Relaxed structures: Ag7Al3

Films of Ag7Al3 with (110) faces were cut to different thicknesses. Each has the bulk's composition, and bare surfaces. Indices refer to the conventional cell of the ordered crystal (Pmm2). On the cubic axes of the simpler crystal in which Al and Ag aren't told apart, (110) is of the type {111}. The in-plane lattice was held at the bulk's, and all atoms relaxed.

Ag7Al3 (Pmm2), relaxed in PBEsol:
{"group": "Pmm2", "cell": {"a": 2.93, "b": 3.977, "c": 14.054}, "sites": [["Ag", "1a", 0, 0, 0.0017], ["Ag", "1a", 0, 0, 0.2018], ["Ag", "1a", 0, 0, 0.4088], ["Ag", "1a", 0, 0, 0.6135], ["Ag", "1d", 0.5, 0.5, 0.308], ["Ag", "1d", 0.5, 0.5, 0.5125], ["Ag", "1d", 0.5, 0.5, 0.7207], ["Al", "1a", 0, 0, 0.8062], ["Al", "1d", 0.5, 0.5, 0.1133], ["Al", "1d", 0.5, 0.5, 0.9119]]}

The (110) surface of Ag7Al3 (Pmm2), 4.7 Å film, relaxed in r2SCAN:
20
Lattice="14.2278 0 0 0 4.9734 0 0 0 15.357" pbc="T T F"
Ag 3.925 0.737 6.436
Ag 0.019 3.193 6.441
Al 1.222 0.702 6.457
Ag 6.921 0.74 6.495
Ag 9.897 0.739 6.469
Al 2.731 3.218 6.467
Ag 5.443 3.232 6.474
Ag 8.41 3.23 6.506
Ag 11.389 3.223 6.454
Al 12.666 0.766 6.564
Al 12.666 3.939 8.793
Ag 0.019 1.513 8.916
Al 2.731 1.488 8.89
Ag 5.443 1.474 8.883
Ag 8.41 1.476 8.851
Ag 11.389 1.483 8.903
Al 1.222 4.004 8.9
Ag 3.925 3.969 8.921
Ag 6.921 3.966 8.862
Ag 9.897 3.967 8.888

The (110) surface of Ag7Al3 (Pmm2), 4.7 Å film, relaxed in PBEsol:
20
Lattice="14.0539 0 0 0 4.9395 0 0 0 15.357" pbc="T T F"
Al 1.208 0.722 6.445
Al 2.726 3.216 6.446
Ag 3.889 0.747 6.46
Ag 6.842 0.731 6.508
Ag 9.757 0.736 6.488
Al 12.482 0.782 6.549
Ag 0.02 3.195 6.457
Ag 5.395 3.212 6.495
Ag 8.305 3.201 6.522
Ag 11.234 3.215 6.468
Ag 8.305 1.473 8.836
Ag 6.842 3.943 8.849
Al 12.482 3.892 8.808
Ag 0.02 1.479 8.9
Al 2.726 1.458 8.911
Ag 5.395 1.462 8.862
Ag 11.234 1.458 8.889
Ag 3.889 3.927 8.897
Ag 9.757 3.937 8.869
Al 1.208 3.952 8.912

The (110) surface of Ag7Al3 (Pmm2), 7.1 Å film, relaxed in r2SCAN:
30
Lattice="14.2278 0 0 0 4.9734 0 0 0 17.7141" pbc="T T F"
Ag 3.93 0.751 6.443
Al 1.243 0.704 6.467
Ag 6.934 0.748 6.533
Ag 9.899 0.74 6.493
Al 12.681 0.707 6.476
Al 2.722 3.203 6.46
Ag 5.452 3.245 6.483
Ag 8.405 3.233 6.533
Ag 11.395 3.217 6.489
Ag 14.213 3.203 6.45
Al 2.672 1.48 8.857
Ag 5.434 1.48 8.857
Ag 8.441 1.48 8.857
Ag 11.407 1.48 8.857
Ag 14.2 1.48 8.857
Al 1.27 3.966 8.857
Ag 3.925 3.966 8.857
Ag 6.889 3.966 8.857
Ag 9.887 3.966 8.857
Al 12.682 3.966 8.857
Ag 6.934 2.211 11.181
Ag 9.899 2.219 11.221
Al 1.243 2.255 11.247
Al 12.681 2.252 11.238
Ag 5.452 4.688 11.231
Ag 8.405 4.7 11.181
Ag 11.395 4.715 11.225
Ag 3.93 2.208 11.271
Al 2.722 4.729 11.254
Ag 14.213 4.729 11.264

The (110) surface of Ag7Al3 (Pmm2), 7.1 Å film, relaxed in PBEsol:
30
Lattice="14.0539 0 0 0 4.9395 0 0 0 17.7141" pbc="T T F"
Al 2.722 3.219 6.442
Al 1.222 0.745 6.451
Ag 9.761 0.744 6.523
Al 12.496 0.744 6.471
Ag 3.896 0.767 6.467
Ag 5.402 3.232 6.512
Ag 11.236 3.217 6.506
Ag 14.041 3.223 6.467
Ag 6.849 0.744 6.556
Ag 8.303 3.212 6.558
Al 2.684 1.469 8.857
Ag 5.384 1.469 8.857
Ag 8.329 1.469 8.857
Ag 11.262 1.469 8.857
Ag 14.044 1.469 8.857
Al 1.239 3.939 8.857
Ag 3.874 3.939 8.857
Ag 6.813 3.939 8.857
Ag 9.755 3.939 8.857
Al 12.497 3.939 8.857
Ag 3.896 2.172 11.247
Ag 6.849 2.195 11.158
Ag 9.761 2.195 11.191
Al 12.496 2.195 11.243
Ag 5.402 4.647 11.202
Ag 8.303 4.666 11.156
Ag 11.236 4.662 11.209
Ag 14.041 4.656 11.248
Al 1.222 2.193 11.263
Al 2.722 4.66 11.272

The (110) surface of Ag7Al3 (Pmm2), 9.4 Å film, relaxed in r2SCAN:
40
Lattice="14.2278 0 0 0 4.9734 0 0 0 20.0711" pbc="T T F"
Ag 3.918 0.726 6.445
Al 12.663 0.681 6.418
Ag 0.003 3.205 6.45
Al 2.726 3.189 6.436
Al 1.231 0.711 6.462
Ag 6.935 0.724 6.522
Ag 9.916 0.724 6.478
Ag 5.442 3.231 6.465
Ag 8.403 3.204 6.534
Ag 11.414 3.187 6.484
Al 2.678 1.493 8.846
Ag 5.452 1.485 8.845
Al 1.268 3.98 8.842
Al 12.683 3.956 8.84
Ag 8.422 1.481 8.86
Ag 11.401 1.481 8.871
Ag 14.19 1.486 8.855
Ag 3.938 3.974 8.862
Ag 6.914 3.971 8.867
Ag 9.879 3.966 8.856
Al 1.268 2.206 11.229
Ag 3.938 2.212 11.209
Ag 6.914 2.215 11.204
Ag 9.879 2.22 11.216
Al 12.683 2.23 11.231
Al 2.678 4.692 11.225
Ag 5.452 4.7 11.226
Ag 8.422 4.705 11.211
Ag 11.401 4.705 11.2
Ag 14.19 4.7 11.216
Ag 6.935 0.488 13.549
Ag 8.403 2.981 13.537
Al 1.231 0.501 13.609
Ag 3.918 0.487 13.627
Ag 9.916 0.488 13.594
Ag 0.003 2.98 13.621
Al 2.726 2.997 13.635
Ag 5.442 2.954 13.606
Ag 11.414 2.999 13.587
Al 12.663 0.531 13.653

The (110) surface of Ag7Al3 (Pmm2), 9.4 Å film, relaxed in PBEsol:
40
Lattice="14.0539 0 0 0 4.9395 0 0 0 20.0711" pbc="T T F"
Al 12.477 0.719 6.428
Al 2.73 3.201 6.416
Al 1.215 0.739 6.453
Ag 3.892 0.741 6.466
Ag 9.771 0.729 6.519
Ag 0 3.211 6.475
Ag 5.399 3.217 6.505
Ag 11.249 3.191 6.511
Ag 6.85 0.725 6.558
Ag 8.302 3.188 6.57
Al 2.681 1.486 8.841
Al 12.5 3.939 8.842
Al 1.246 3.958 8.838
Ag 5.397 1.478 8.858
Ag 8.316 1.475 8.872
Ag 11.252 1.477 8.878
Ag 14.028 1.483 8.864
Ag 3.892 3.949 8.865
Ag 6.828 3.947 8.878
Ag 9.745 3.945 8.869
Al 1.246 2.185 11.234
Ag 3.892 2.195 11.207
Ag 6.828 2.196 11.193
Ag 9.745 2.198 11.202
Al 12.5 2.204 11.229
Al 2.681 4.657 11.23
Ag 5.397 4.666 11.213
Ag 8.316 4.668 11.199
Ag 11.252 4.666 11.193
Ag 14.028 4.661 11.207
Ag 6.85 0.479 13.513
Ag 8.302 2.956 13.501
Al 1.215 0.465 13.618
Ag 3.892 0.463 13.605
Ag 9.771 0.474 13.552
Al 12.477 0.485 13.643
Ag 0 2.932 13.596
Ag 5.399 2.926 13.566
Ag 11.249 2.952 13.56
Al 2.73 2.942 13.655
